Crystal record: BaGd2O3 (C2/m)

BaGd2O3 was modelled from BaLa2S3 (P-3m1) by replacing S by O, then replacing La by Gd.

PBEsol: plane-wave DFT (our DFT code), gave the structure
HSE06: hybrid DFT (our DFT code), relaxed for itself
PBEsol+U: plane-wave DFT (VASP; U = 6 eV on Gd f), at the PBEsol geometry

Computing times, on virtual CPUs of a shared AMD EPYC server
Method | k-points | One run
PBEsol (our DFT code) | 8×5×3 | 49 s on 2 CPUs
PBEsol+U (VASP) | 8×5×3 | not given
r2SCAN (our DFT code) | 8×5×3 | 86 s on 1 CPU
HSE06 (our DFT code) | 8×5×3 | 71 s on 8 CPUs
HISS (our DFT code) | 8×5×3 | 1.7 min on 8 CPUs
One run is the wall time to compute the 12-atom cell from scratch, at fixed geometry with those k-points, plus any analysis of its bands, orbitals and charges, which differs between methods.

To within 0.02 Å, the relaxed crystal has the higher symmetry P-3m1. In a test of crystals so near a higher symmetry, about one in twenty had stopped over 1 meV per atom short of its minimum. PBEsol: Without U the 4f levels lie too near the Fermi level. HSE06: An open 4f shell can settle in one of several states, which need not be the lowest. PBEsol+U: An open 4f shell can settle in one of several states. HSE06 tends to make a metal's bands too wide and its moments too large, so a GGA is often nearer to measurement. The density of states is a broadened average over interpolated bands, and can be 20% or more from the value at the Fermi level itself. Bulk BaGd2O3 was computed with one antiparallel order, which can lower its symmetry. At its relaxed geometry under PBEsol, the parallel order ends about 20 meV per magnetic atom higher, and no other order was tried.

data_BaGd2O3
_symmetry_space_group_name_H-M 'C2/m'
_symmetry_Int_Tables_number 12
_cell_length_a 6.092
_cell_length_b 3.502
_cell_length_c 8.914
_cell_angle_alpha 90
_cell_angle_beta 90.07
_cell_angle_gamma 90
loop_
_atom_site_label
_atom_site_fract_x
_atom_site_fract_y
_atom_site_fract_z
O1 0 0 0.5
O2 0.3333 0 0.2106
Ba1 0 0 0
Gd1 0.333 0 0.6569

Method | Formation energy (eV/atom) | Volume per atom (Å³) | Bulk modulus (GPa) | Density of states within 0.4 eV of E_F (states/eV per atom)
PBEsol | −2.880 | 15.85 | 117 | 0.67
HSE06 | −2.711 | 16.33 | n/a | 0.29
PBEsol+U | n/a | n/a | n/a | 0.35

It has no band gap in PBEsol. It has none in HSE06 or HISS either. OptPBE-vdW in the program VASP disagrees on the density of states within 0.4 eV of E_F, giving 1.04 states/eV per atom.

At 0 K, PBEsol finds no imaginary vibration at the zone centre.